Relaxed structures: SO2Cl2

Hydrostatic pressure was applied to SO2Cl2. The atoms and the lattice relaxed at each pressure.

SO2Cl2 (Fdd2), relaxed in r2SCAN+D3(BJ) (our DFT code) (doubtful):
{"group": "Fdd2", "cell": {"a": 10.093, "b": 14.737, "c": 5.698}, "sites": [["Cl", "16b", 0.1097, 0.2941, 0.025], ["O", "16b", 0.0515, 0.4233, 0.6196], ["S", "8a", 0, 0, 0.9988]]}

SO2Cl2 (Fdd2), relaxed in rVV10 (our DFT code):
{"group": "Fdd2", "cell": {"a": 9.979, "b": 14.498, "c": 5.771}, "sites": [["Cl", "16b", 0.1052, 0.2956, 0.0241], ["O", "16b", 0.0529, 0.4208, 0.6202], ["S", "8a", 0, 0, 0.9995]]}

SO2Cl2 (Fdd2), relaxed in optB88-vdW (VASP):
{"group": "Fdd2", "cell": {"a": 10.02, "b": 14.447, "c": 5.72}, "sites": [["Cl", "16b", 0.1061, 0.2945, 0.0233], ["O", "16b", 0.0509, 0.4208, 0.6208], ["S", "8a", 0, 0, 0.9997]]}

SO2Cl2 (Fdd2), relaxed in vdW-DF-cx (SIESTA):
{"group": "Fdd2", "cell": {"a": 10.102, "b": 14.697, "c": 5.727}, "sites": [["Cl", "16b", 0.1067, 0.206, 0.4781], ["O", "16b", 0.052, 0.0794, 0.8779], ["S", "8a", 0, 0, 0.9999]]}

SO2Cl2 (Fdd2), at 2 GPa, relaxed in r2SCAN+D3(BJ) (our DFT code) (doubtful):
{"group": "Fdd2", "cell": {"a": 9.603, "b": 13.838, "c": 5.594}, "sites": [["Cl", "16b", 0.1016, 0.2056, 0.4772], ["O", "16b", 0.0512, 0.0825, 0.878], ["S", "8a", 0, 0, 0.0015]]}

SO2Cl2 (Fdd2), at 2 GPa, relaxed in rVV10 (our DFT code):
{"group": "Fdd2", "cell": {"a": 9.579, "b": 13.676, "c": 5.69}, "sites": [["Cl", "16b", 0.0985, 0.2962, 0.0229], ["O", "16b", 0.0528, 0.4155, 0.6217], ["S", "8a", 0, 0, 0.9989]]}

SO2Cl2 (Fdd2), at 2 GPa, relaxed in optB88-vdW (VASP):
{"group": "Fdd2", "cell": {"a": 9.596, "b": 13.651, "c": 5.651}, "sites": [["Cl", "16b", 0.0997, 0.2956, 0.0225], ["O", "16b", 0.0518, 0.4159, 0.622], ["S", "8a", 0, 0, 0.9991]]}

SO2Cl2 (Fdd2), at 2 GPa, relaxed in vdW-DF-cx (SIESTA):
{"group": "Fdd2", "cell": {"a": 9.495, "b": 13.426, "c": 5.771}, "sites": [["Cl", "16b", 0.0968, 0.2032, 0.4746], ["O", "16b", 0.0542, 0.0872, 0.8805], ["S", "8a", 0, 0, 0.0019]]}

SO2Cl2 (Fdd2), at 4 GPa, relaxed in r2SCAN+D3(BJ) (our DFT code) (doubtful):
{"group": "Fdd2", "cell": {"a": 9.354, "b": 13.325, "c": 5.566}, "sites": [["Cl", "16b", 0.0979, 0.2956, 0.023], ["O", "16b", 0.0522, 0.4144, 0.6221], ["S", "8a", 0, 0, 0.9978]]}

SO2Cl2 (Fdd2), at 4 GPa, relaxed in rVV10 (our DFT code):
{"group": "Fdd2", "cell": {"a": 9.366, "b": 13.192, "c": 5.658}, "sites": [["Cl", "16b", 0.0954, 0.2976, 0.023], ["O", "16b", 0.054, 0.4125, 0.6219], ["S", "8a", 0, 0, 0.9982]]}

SO2Cl2 (Fdd2), at 4 GPa, relaxed in optB88-vdW (VASP):
{"group": "Fdd2", "cell": {"a": 9.36, "b": 13.166, "c": 5.622}, "sites": [["Cl", "16b", 0.0963, 0.2029, 0.4772], ["O", "16b", 0.0531, 0.0871, 0.878], ["S", "8a", 0, 0, 0.0017]]}

SO2Cl2 (Fdd2), at 4 GPa, relaxed in vdW-DF-cx (SIESTA):
{"group": "Fdd2", "cell": {"a": 9.275, "b": 12.848, "c": 5.75}, "sites": [["Cl", "16b", 0.0936, 0.2993, 0.0263], ["O", "16b", 0.0564, 0.4093, 0.6191], ["S", "8a", 0, 0, 0.9971]]}

SO2Cl2 (Fdd2), at 6 GPa, relaxed in r2SCAN+D3(BJ) (our DFT code):
{"group": "Fdd2", "cell": {"a": 9.188, "b": 12.945, "c": 5.551}, "sites": [["Cl", "16b", 0.0955, 0.297, 0.0235], ["O", "16b", 0.0534, 0.4121, 0.6219], ["S", "8a", 0, 0, 0.9971]]}

SO2Cl2 (Fdd2), at 6 GPa, relaxed in rVV10 (our DFT code):
{"group": "Fdd2", "cell": {"a": 9.22, "b": 12.819, "c": 5.641}, "sites": [["Cl", "16b", 0.0935, 0.201, 0.4764], ["O", "16b", 0.0553, 0.0897, 0.8784], ["S", "8a", 0, 0, 0.0025]]}

SO2Cl2 (Fdd2), at 6 GPa, relaxed in optB88-vdW (VASP):
{"group": "Fdd2", "cell": {"a": 9.211, "b": 12.778, "c": 5.613}, "sites": [["Cl", "16b", 0.0944, 0.2012, 0.4764], ["O", "16b", 0.0547, 0.0894, 0.8784], ["S", "8a", 0, 0, 0.0024]]}

SO2Cl2 (Fdd2), at 6 GPa, relaxed in HSE06+D3 (VASP):
{"group": "Fdd2", "cell": {"a": 9.338, "b": 13.381, "c": 5.365}, "sites": [["Cl", "16b", 0.1006, 0.2054, 0.4818], ["O", "16b", 0.0513, 0.0842, 0.8732], ["S", "8a", 0, 0, 0.0021]]}

SO2Cl2 (Fdd2), at 6 GPa, relaxed in vdW-DF-cx (SIESTA):
{"group": "Fdd2", "cell": {"a": 9.155, "b": 12.402, "c": 5.743}, "sites": [["Cl", "16b", 0.0923, 0.1981, 0.4727], ["O", "16b", 0.0588, 0.0933, 0.8815], ["S", "8a", 0, 0, 0.0036]]}
